Relaxed structures: Mg2Pd3Sn

In Mg2Pd3Sn, a fraction x of the Sn atoms was replaced by Pb. Every composition used one cell of 12 atoms with 2 of these sites, and the atoms and the lattice relaxed.

Mg2Pd3Sn (C2/m), relaxed in r2SCAN (our DFT code):
{"group": "C2/m", "cell": {"a": 7.852, "b": 4.532, "c": 5.526, "beta": 90.02}, "sites": [["Mg", "4i", 0.1667, 0.5, 0.8377], ["Pd", "2a", 0, 0, 0], ["Pd", "4i", 0.1665, 0.5, 0.3316], ["Sn", "2c", 0, 0, 0.5]]}

Mg2Pd3Sn (C2/m), relaxed in SG4 (VASP):
{"group": "C2/m", "cell": {"a": 7.817, "b": 4.509, "c": 5.502, "beta": 90.05}, "sites": [["Mg", "4i", 0.1667, 0.5, 0.8384], ["Pd", "2a", 0, 0, 0], ["Pd", "4i", 0.1665, 0.5, 0.3336], ["Sn", "2c", 0, 0, 0.5]]}

Mg2Pd3Sn (C2/m), relaxed in HSE06 (our DFT code):
{"group": "C2/m", "cell": {"a": 7.862, "b": 4.545, "c": 5.527, "beta": 90.07}, "sites": [["Mg", "4i", 0.1667, 0.5, 0.1633], ["Pd", "2a", 0, 0, 0], ["Pd", "4i", 0.1664, 0.5, 0.6677], ["Sn", "2c", 0, 0, 0.5]]}

Mg4Pd6SnPb (C2/m), relaxed in PBEsol (our DFT code):
{"group": "C2/m", "cell": {"a": 13.565, "b": 4.524, "c": 7.887, "beta": 125.17}, "sites": [["Mg", "4i", 0.1688, 0.5, 0.0028], ["Mg", "4i", 0.1694, 0, 0.5022], ["Pb", "2a", 0, 0, 0], ["Pd", "4i", 0.0858, 0, 0.7454], ["Pd", "4i", 0.0875, 0.5, 0.2618], ["Pd", "4i", 0.2457, 0.5, 0.747], ["Sn", "2d", 0, 0.5, 0.5]]}

Mg4Pd6SnPb (C2/m), relaxed in SG4 (VASP):
{"group": "C2/m", "cell": {"a": 13.564, "b": 4.523, "c": 7.884, "beta": 125.16}, "sites": [["Mg", "4i", 0.1688, 0.5, 0.0027], ["Mg", "4i", 0.1693, 0, 0.5022], ["Pb", "2a", 0, 0, 0], ["Pd", "4i", 0.0855, 0, 0.7454], ["Pd", "4i", 0.0871, 0.5, 0.261], ["Pd", "4i", 0.2458, 0.5, 0.747], ["Sn", "2d", 0, 0.5, 0.5]]}

Mg4Pd6SnPb (C2/m), relaxed in HSE06 (our DFT code):
{"group": "C2/m", "cell": {"a": 13.652, "b": 4.562, "c": 7.928, "beta": 125.32}, "sites": [["Mg", "4i", 0.1679, 0, 0.5017], ["Mg", "4i", 0.1685, 0.5, 0.0015], ["Pb", "2d", 0, 0.5, 0.5], ["Pd", "4i", 0.0863, 0.5, 0.2458], ["Pd", "4i", 0.0881, 0, 0.7625], ["Pd", "4i", 0.2459, 0, 0.2477], ["Sn", "2a", 0, 0, 0]]}

Mg2Pd3Pb (C2/m), relaxed in r2SCAN (our DFT code):
{"group": "C2/m", "cell": {"a": 7.945, "b": 4.569, "c": 5.641, "beta": 90.22}, "sites": [["Mg", "4i", 0.1666, 0.5, 0.8371], ["Pb", "2c", 0, 0, 0.5], ["Pd", "2a", 0, 0, 0], ["Pd", "4i", 0.1665, 0.5, 0.3144]]}

Mg2Pd3Pb (C2/m), relaxed in PBEsol (our DFT code):
{"group": "C2/m", "cell": {"a": 7.911, "b": 4.545, "c": 5.604, "beta": 90.3}, "sites": [["Mg", "4i", 0.1666, 0.5, 0.8368], ["Pb", "2c", 0, 0, 0.5], ["Pd", "2a", 0, 0, 0], ["Pd", "4i", 0.1666, 0.5, 0.3167]]}

Mg2Pd3Pb (C2/m), relaxed in SG4 (VASP):
{"group": "C2/m", "cell": {"a": 7.909, "b": 4.546, "c": 5.6, "beta": 90.29}, "sites": [["Mg", "4i", 0.1666, 0.5, 0.8368], ["Pb", "2c", 0, 0, 0.5], ["Pd", "2a", 0, 0, 0], ["Pd", "4i", 0.1666, 0.5, 0.3183]]}

Mg2Pd3Pb (C2/m), relaxed in HSE06 (our DFT code):
{"group": "C2/m", "cell": {"a": 7.958, "b": 4.585, "c": 5.625, "beta": 90.14}, "sites": [["Mg", "4i", 0.1666, 0.5, 0.8354], ["Pb", "2c", 0, 0, 0.5], ["Pd", "2a", 0, 0, 0], ["Pd", "4i", 0.1664, 0.5, 0.3162]]}
